Cu2SnSTe2 (Cmc21)

This crystal was built from Cu2SnSSe2 (Cmc21) by replacing Se by Te.

Structure relaxed by r2SCAN in a DFT program. Relaxed separately: the hybrid HSE06, PBEsol and the machine-learned potential MACE-MPA-0.

Computing times, on virtual CPUs of a shared Intel Xeon server
Method | k-points | One run
r2SCAN | 5×5×5 | 3.4 min on 1 CPU
PBEsol | 5×5×5 | 2.5 min on 1 CPU
r2SCAN+D3(BJ)-ATM | 5×5×5 | 2.8 min on 1 CPU
HSE06 | 5×5×5 | 2.7 min on 12 CPUs
MACE-MPA-0 | n/a | under 1 s on 1 CPU
One run is the wall time to compute the 12-atom cell from scratch, at fixed geometry with those k-points, plus any analysis of its bands, orbitals and charges, which differs between methods.

Spin-orbit coupling is left out of the properties listed below, though the crystal holds Te. The formation energy's elemental references include the S8 molecule. The density of states is a broadened average over interpolated bands, and can be 20% or more from the value at the Fermi level itself.

data_Cu2SnSTe2
_symmetry_space_group_name_H-M 'Cmc21'
_symmetry_Int_Tables_number 36
_cell_length_a 12.543
_cell_length_b 7.138
_cell_length_c 6.864
_cell_angle_alpha 90
_cell_angle_beta 90
_cell_angle_gamma 90
loop_
_atom_site_label
_atom_site_fract_x
_atom_site_fract_y
_atom_site_fract_z
S1 0 0.3244 0.1104
Cu1 0.1521 0.1836 0.0072
Te1 0.3239 0.3448 0.1359
Sn1 0 0.3376 0.4879

Property | r2SCAN | HSE06 | PBEsol | MACE-MPA-0
Band gap (eV) | 0.03 | 0.58 | 0.00 | n/a
Formation energy (eV/atom) | −0.221 | −0.274 | −0.151 | −0.199
Volume per atom (Å³) | 25.60 | 25.89 | 24.96 | 26.37
Bulk modulus (GPa) | n/a | n/a | n/a | 42
Density of states within 0.4 eV of E_F (states/eV per atom) | n/a | n/a | 0.33 | n/a

At 0 K, r2SCAN finds no imaginary vibration at the zone centre.